Relaxed structures: CsSbF6

In CsSbF6, every Sb atom was replaced by As, Nb or Bi. Each began in the structure of CsSbF6, and the atoms and the lattice relaxed within its symmetry.

CsSbF6 (R-3), relaxed in PBE (Quantum ESPRESSO):
{"group": "R-3", "cell": {"a": 8.189, "c": 8.414}, "sites": [["Cs", "3b", 0, 0, 0.5], ["F", "18f", 0.0765, 0.2171, 0.1348], ["Sb", "3a", 0, 0, 0]]}

CsAsF6 (R-3), relaxed in PBE (Quantum ESPRESSO) (doubtful):
{"group": "R-3", "cell": {"a": 8.044, "c": 8.173}, "sites": [["As", "3a", 0, 0, 0], ["Cs", "3b", 0, 0, 0.5], ["F", "18f", 0.0758, 0.2063, 0.1275]]}

CsNbF6 (R-3), relaxed in PBE (Quantum ESPRESSO) (doubtful):
{"group": "R-3", "cell": {"a": 8.181, "c": 8.459}, "sites": [["Cs", "3b", 0, 0, 0.5], ["F", "18f", 0.0809, 0.2171, 0.1329], ["Nb", "3a", 0, 0, 0]]}

CsBiF6 (R-3), relaxed in PBE (Quantum ESPRESSO) (doubtful):
{"group": "R-3", "cell": {"a": 8.307, "c": 8.528}, "sites": [["Bi", "3a", 0, 0, 0], ["Cs", "3b", 0, 0, 0.5], ["F", "18f", 0.0759, 0.2241, 0.1418]]}

CsAsF6 (R-3), held on the lattice of CsSbF6, relaxed in PBE (Quantum ESPRESSO):
{"group": "R-3", "cell": {"a": 8.189, "c": 8.414}, "sites": [["As", "3a", 0, 0, 0], ["Cs", "3b", 0, 0, 0.5], ["F", "18f", 0.0891, 0.2047, 0.124]]}
